Relaxed structures: SiSn

Hydrostatic pressure was applied to SiSn. The atoms and the lattice relaxed at each pressure.

SiSn (P63mc), at 6 GPa, relaxed in PBEsol (Quantum ESPRESSO):
{"group": "P6_3mc", "cell": {"a": 4.125, "c": 20.238}, "sites": [["Si", "2a", 0, 0, 0.5], ["Si", "2b", "1/3", "2/3", 0.1664], ["Si", "2b", "1/3", "2/3", 0.8326], ["Sn", "2a", 0, 0, 0.3745], ["Sn", "2b", "1/3", "2/3", 0.0417], ["Sn", "2b", "1/3", "2/3", 0.7079]]}

SiSn (P63mc), at 8 GPa, relaxed in PBEsol (Quantum ESPRESSO):
{"group": "P6_3mc", "cell": {"a": 4.095, "c": 20.094}, "sites": [["Si", "2a", 0, 0, 0.5], ["Si", "2b", "1/3", "2/3", 0.1664], ["Si", "2b", "1/3", "2/3", 0.8326], ["Sn", "2a", 0, 0, 0.3745], ["Sn", "2b", "1/3", "2/3", 0.0417], ["Sn", "2b", "1/3", "2/3", 0.7079]]}
